Relaxed structures: CSe2

In CSe2 at 3 GPa, every Se atom was replaced by S or Te. Each began in the structure of CSe2, and the atoms and the lattice relaxed at 3 GPa within its symmetry.

CSe2 (P42/mnm), at 3 GPa, relaxed in rVV10 (VASP):
{"group": "P4_2/mnm", "cell": {"a": 5.067, "c": 5.635}, "sites": [["C", "2a", 0, 0, 0], ["Se", "4f", 0.2388, 0.2388, 0]]}

CSe2 (P42/mnm), at 3 GPa, relaxed in vdW-DF2 (VASP):
{"group": "P4_2/mnm", "cell": {"a": 5.19, "c": 5.866}, "sites": [["C", "2a", 0, 0, 0], ["Se", "4f", 0.2339, 0.2339, 0]]}

CSe2 (P42/mnm), at 3 GPa, relaxed in LDA (Quantum ESPRESSO):
{"group": "P4_2/mnm", "cell": {"a": 4.925, "c": 5.36}, "sites": [["C", "2a", 0, 0, 0], ["Se", "4f", 0.2421, 0.2421, 0]]}

CSe2 (P42/mnm), at 3 GPa, relaxed in rev-vdW-DF2 (CP2K):
{"group": "P4_2/mnm", "cell": {"a": 5.086, "c": 5.62}, "sites": [["C", "2a", 0, 0, 0], ["Se", "4f", 0.2378, 0.2378, 0]]}

CS2 (P42/mnm), at 3 GPa, relaxed in r2SCAN+rVV10 (our DFT code):
{"group": "P4_2/mnm", "cell": {"a": 4.785, "c": 5.493}, "sites": [["C", "2a", 0, 0, 0], ["S", "4f", 0.2286, 0.2286, 0]]}

CS2 (P42/mnm), at 3 GPa, relaxed in rVV10 (VASP):
{"group": "P4_2/mnm", "cell": {"a": 4.782, "c": 5.498}, "sites": [["C", "2a", 0, 0, 0], ["S", "4f", 0.23, 0.23, 0]]}

CS2 (P42/mnm), at 3 GPa, relaxed in vdW-DF2 (VASP):
{"group": "P4_2/mnm", "cell": {"a": 4.889, "c": 5.682}, "sites": [["C", "2a", 0, 0, 0], ["S", "4f", 0.2251, 0.2251, 0]]}

CS2 (P42/mnm), at 3 GPa, relaxed in LDA (Quantum ESPRESSO):
{"group": "P4_2/mnm", "cell": {"a": 4.662, "c": 5.256}, "sites": [["C", "2a", 0, 0, 0], ["S", "4f", 0.2345, 0.2345, 0]]}

CS2 (P42/mnm), at 3 GPa, relaxed in rev-vdW-DF2 (CP2K):
{"group": "P4_2/mnm", "cell": {"a": 4.79, "c": 5.498}, "sites": [["C", "2a", 0, 0, 0], ["S", "4f", 0.2308, 0.2308, 0]]}

CTe2 (P42/mnm), at 3 GPa, relaxed in r2SCAN+rVV10 (our DFT code):
{"group": "P4_2/mnm", "cell": {"a": 5.411, "c": 5.825}, "sites": [["C", "2a", 0, 0, 0], ["Te", "4f", 0.2477, 0.2477, 0]]}

CTe2 (P42/mnm), at 3 GPa, relaxed in rVV10 (VASP):
{"group": "P4_2/mnm", "cell": {"a": 5.473, "c": 5.796}, "sites": [["C", "2a", 0, 0, 0], ["Te", "4f", 0.2484, 0.2484, 0]]}

CTe2 (P42/mnm), at 3 GPa, relaxed in vdW-DF2 (VASP):
{"group": "P4_2/mnm", "cell": {"a": 5.617, "c": 6.134}, "sites": [["C", "2a", 0, 0, 0], ["Te", "4f", 0.2429, 0.2429, 0]]}

CTe2 (P42/mnm), at 3 GPa, relaxed in LDA (Quantum ESPRESSO) (doubtful: it relaxed to a cell whose proportions differ from the given one's by over 8%):
{"group": "P4_2/mnm", "cell": {"a": 5.446, "c": 5.167}, "sites": [["C", "2a", 0, 0, 0], ["Te", "4f", 0.2499, 0.7501, 0.5]]}

CTe2 (P42/mnm), at 3 GPa, relaxed in rev-vdW-DF2 (CP2K):
{"group": "P4_2/mnm", "cell": {"a": 5.534, "c": 5.695}, "sites": [["C", "2a", 0, 0, 0], ["Te", "4f", 0.2465, 0.2465, 0]]}
